Relaxed structures: WO3

In WO3, one W atom in 8 (site 2 of 2) was replaced by Rh or Lu. All runs used one cell of 32 atoms, in which the atoms and the lattice relaxed.

Lu substituting for W (site 2 of 2) in WO3 (P21/c), 1 in 8, spin-polarized, relaxed in r2SCAN:
32
Lattice="0.048 7.7954 0.034 0.1049 0.0342 7.6145 7.7246 0.0478 -0.0164" pbc="T T T"
O 1.87 3.625 0.045
O 5.857 3.935 0.047
O 4.286 7.732 1.429
O 2.134 5.7 1.51
Lu 2.135 0.071 1.729
O 5.934 2.105 1.933
O 3.928 4.138 1.913
O 7.789 7.791 1.895
W 5.998 0.332 1.992
O 0.097 3.979 2.042
O 5.971 5.928 1.978
W 5.735 4.2 2.059
O 2.205 2.141 2.162
W 1.884 3.876 2.171
O 5.667 0.116 3.774
O 5.808 3.972 3.861
O 2.061 4.174 3.939
O 2.323 7.622 3.881
O 7.765 7.842 5.446
O 2.05 1.969 5.522
W 1.819 7.584 5.587
O 5.766 1.988 5.733
O 7.782 3.872 5.713
O 5.936 5.866 5.718
O 3.924 3.984 5.843
W 5.731 7.622 5.767
O 3.977 7.679 5.84
W 1.827 3.766 5.908
W 5.692 3.751 5.873
O 1.888 5.841 6.006
O 1.94 0.581 7.262
O 6.035 0.099 7.554

Lu substituting for W (site 2 of 2) in WO3 (P21/c), 1 in 8, spin-polarized, relaxed in PBEsol:
32
Lattice="0.0085 7.7511 0.0002 0.0743 0.0002 7.7347 7.7449 0.0085 -0.048" pbc="T T T"
O 5.773 3.864 0.006
O 2.076 5.659 1.717
O 4.189 7.538 1.698
O 7.708 7.698 1.728
Lu 2.078 0.026 1.798
O 2.197 2.142 1.772
O 5.828 2.012 1.95
O 7.73 3.879 1.923
O 5.904 5.836 1.94
O 3.914 3.989 1.971
W 5.958 0.214 2.06
W 1.795 3.894 2.081
W 5.702 4.05 2.097
O 5.888 0.049 3.865
O 2.155 0.135 3.915
O 1.938 3.889 3.89
O 5.828 3.914 3.884
O 1.945 1.954 5.74
W 1.84 7.581 5.654
O 7.781 7.734 5.689
O 5.833 1.938 5.783
O 3.896 3.871 5.814
O 7.754 3.873 5.775
O 1.956 5.777 5.757
O 5.87 5.795 5.802
O 3.962 7.7 5.756
W 1.798 3.746 5.916
W 5.755 7.583 5.889
W 5.682 3.717 5.954
O 2.203 0.237 7.432
O 5.914 0.051 7.671
O 1.957 3.83 7.703
